Relaxed structures: ScCuO2

In ScCuO2, a fraction x of the Cu atoms was replaced by Ag. Every composition used one cell of 16 atoms with 4 of these sites, and the atoms and the lattice relaxed.

ScCuO2 (R-3m), relaxed in HSE06 (VASP):
{"group": "R-3m", "cell": {"a": 3.23, "c": 17.106}, "sites": [["Cu", "3a", 0, 0, 0], ["O", "6c", 0, 0, 0.1074], ["Sc", "3b", 0, 0, 0.5]]}

Sc4Cu3AgO8 (R-3m), relaxed in PBEsol (Quantum ESPRESSO):
{"group": "R-3m", "cell": {"a": 6.395, "c": 17.321}, "sites": [["Ag", "3a", 0, 0, 0], ["Cu", "9e", 0, 0.5, 0], ["O", "6c", 0, 0, 0.115], ["O", "18h", 0.0029, 0.5014, 0.1059], ["Sc", "3b", 0, 0, 0.5], ["Sc", "9d", 0, 0.5, 0.5]]}

Sc4Cu3AgO8 (R-3m), relaxed in r2SCAN (VASP):
{"group": "R-3m", "cell": {"a": 6.445, "c": 17.472}, "sites": [["Ag", "3a", 0, 0, 0], ["Cu", "9e", 0, 0.5, 0], ["O", "6c", 0, 0, 0.1149], ["O", "18h", 0.0029, 0.5014, 0.1058], ["Sc", "3b", 0, 0, 0.5], ["Sc", "9d", 0, 0.5, 0.5]]}

Sc2CuAgO4 (P2/m), relaxed in HSE06 (VASP):
{"group": "P2/m", "cell": {"a": 5.597, "b": 3.226, "c": 6.221, "beta": 107.17}, "sites": [["Ag", "1a", 0, 0, 0], ["Cu", "1e", 0.5, 0.5, 0], ["O", "2m", 0.1175, 0, 0.3418], ["O", "2n", 0.3967, 0.5, 0.6842], ["Sc", "1f", 0, 0.5, 0.5], ["Sc", "1g", 0.5, 0, 0.5]]}

Sc2CuAgO4 (P2/m), relaxed in PBEsol (Quantum ESPRESSO):
{"group": "P2/m", "cell": {"a": 5.541, "b": 3.192, "c": 6.17, "beta": 107.08}, "sites": [["Ag", "1a", 0, 0, 0], ["Cu", "1e", 0.5, 0.5, 0], ["O", "2m", 0.1176, 0, 0.3414], ["O", "2n", 0.397, 0.5, 0.6857], ["Sc", "1f", 0, 0.5, 0.5], ["Sc", "1g", 0.5, 0, 0.5]]}

Sc2CuAgO4 (P2/m), relaxed in r2SCAN (VASP):
{"group": "P2/m", "cell": {"a": 5.583, "b": 3.217, "c": 6.224, "beta": 107.06}, "sites": [["Ag", "1a", 0, 0, 0], ["Cu", "1e", 0.5, 0.5, 0], ["O", "2m", 0.1175, 0, 0.341], ["O", "2n", 0.3971, 0.5, 0.6859], ["Sc", "1f", 0, 0.5, 0.5], ["Sc", "1g", 0.5, 0, 0.5]]}

Sc4CuAg3O8 (R-3m), relaxed in PBEsol (Quantum ESPRESSO):
{"group": "R-3m", "cell": {"a": 6.385, "c": 18.07}, "sites": [["Ag", "9e", 0, 0.5, 0], ["Cu", "3a", 0, 0, 0], ["O", "6c", 0, 0, 0.1037], ["O", "18h", 0.0027, 0.5013, 0.8874], ["Sc", "3b", 0, 0, 0.5], ["Sc", "9d", 0, 0.5, 0.5]]}

Sc4CuAg3O8 (R-3m), relaxed in r2SCAN (VASP):
{"group": "R-3m", "cell": {"a": 6.434, "c": 18.234}, "sites": [["Ag", "9d", 0, 0.5, 0.5], ["Cu", "3b", 0, 0, 0.5], ["O", "6c", 0, 0, 0.3964], ["O", "18h", 0.0027, 0.5014, 0.3875], ["Sc", "3a", 0, 0, 0], ["Sc", "9e", 0, 0.5, 0]]}

ScAgO2 (R-3m), relaxed in HSE06 (VASP):
{"group": "R-3m", "cell": {"a": 3.224, "c": 18.565}, "sites": [["Ag", "3a", 0, 0, 0], ["O", "6c", 0, 0, 0.1118], ["Sc", "3b", 0, 0, 0.5]]}
